Relaxed structures: In3GaTeSe3

One point defect at a time was put into In3GaTeSe3: Se vacancy (site 3 of 3); In vacancy (site 1 of 3); Ga-on-Te antisite. The perfect cell has 32 atoms. Its lattice was held, and the atoms relaxed.

In3GaTeSe3 (P3m1), relaxed in PBE+D3(BJ) (VASP):
{"group": "P3m1", "cell": {"a": 4.045, "c": 16.6}, "sites": [["Ga", "1b", "1/3", "2/3", 0.091], ["In", "1a", 0, 0, 0.411], ["In", "1a", 0, 0, 0.5793], ["In", "1b", "1/3", "2/3", 0.9333], ["Se", "1b", "1/3", "2/3", 0.334], ["Se", "1b", "1/3", "2/3", 0.6568], ["Se", "1c", "2/3", "1/3", 0.1544], ["Te", "1c", "2/3", "1/3", 0.8402]]}

A neutral Se vacancy (site 3 of 3) in In3GaTeSe3 (P3m1), 32-atom cell, relaxed in PBE+D3(BJ) (VASP):
{"group": "P3m1", "cell": {"a": 8.09, "c": 16.6}, "sites": [["Ga", "1a", 0, 0, 0.0902], ["Ga", "3d", 0.0027, 0.5014, 0.0876], ["In", "1a", 0, 0, 0.9323], ["In", "1b", "1/3", "2/3", 0.4154], ["In", "1b", "1/3", "2/3", 0.5833], ["In", "3d", 0.004, 0.502, 0.9292], ["In", "3d", 0.2954, 0.1477, 0.5856], ["In", "3d", 0.325, 0.1625, 0.4141], ["Se", "1a", 0, 0, 0.33], ["Se", "1c", "2/3", "1/3", 0.1499], ["Se", "3d", 0.1672, 0.3345, 0.1535], ["Se", "3d", 0.5007, 0.0014, 0.3391], ["Se", "3d", 0.502, 0.004, 0.6563], ["Te", "1c", "2/3", "1/3", 0.8393], ["Te", "3d", 0.1645, 0.329, 0.8354]]}

A neutral In vacancy (site 1 of 3) in In3GaTeSe3 (P3m1), 32-atom cell, spin-polarized, relaxed in PBE+D3(BJ) (VASP):
{"group": "P3m1", "cell": {"a": 8.09, "c": 16.6}, "sites": [["Ga", "1c", "2/3", "1/3", 0.0929], ["Ga", "3d", 0.1677, 0.3354, 0.0937], ["In", "1a", 0, 0, 0.4992], ["In", "1c", "2/3", "1/3", 0.9338], ["In", "3d", 0.1687, 0.3374, 0.9345], ["In", "3d", 0.5032, 0.0064, 0.5834], ["In", "3d", 0.5035, 0.007, 0.4147], ["Se", "1b", "1/3", "2/3", 0.1606], ["Se", "1c", "2/3", "1/3", 0.3319], ["Se", "1c", "2/3", "1/3", 0.6664], ["Se", "3d", 0.1451, 0.2902, 0.3687], ["Se", "3d", 0.1454, 0.2908, 0.631], ["Se", "3d", 0.3325, 0.1662, 0.157], ["Te", "1b", "1/3", "2/3", 0.8357], ["Te", "3d", 0.3312, 0.1656, 0.8401]]}

A neutral Ga-on-Te antisite in In3GaTeSe3 (P3m1), 32-atom cell, relaxed in PBE+D3(BJ) (VASP):
{"group": "P3m1", "cell": {"a": 8.09, "c": 16.6}, "sites": [["Ga", "1a", 0, 0, 0.0892], ["Ga", "1c", "2/3", "1/3", 0.8019], ["Ga", "3d", 0.5034, 0.0068, 0.0887], ["In", "1a", 0, 0, 0.9309], ["In", "1b", "1/3", "2/3", 0.4159], ["In", "1b", "1/3", "2/3", 0.5865], ["In", "3d", 0.3303, 0.1652, 0.5824], ["In", "3d", 0.332, 0.166, 0.4134], ["In", "3d", 0.5243, 0.0486, 0.9278], ["Se", "1a", 0, 0, 0.3352], ["Se", "1a", 0, 0, 0.6618], ["Se", "1c", "2/3", "1/3", 0.1587], ["Se", "3d", 0.0016, 0.5008, 0.3376], ["Se", "3d", 0.1668, 0.3337, 0.151], ["Se", "3d", 0.5029, 0.0058, 0.6621], ["Te", "3d", 0.1706, 0.3411, 0.8437]]}
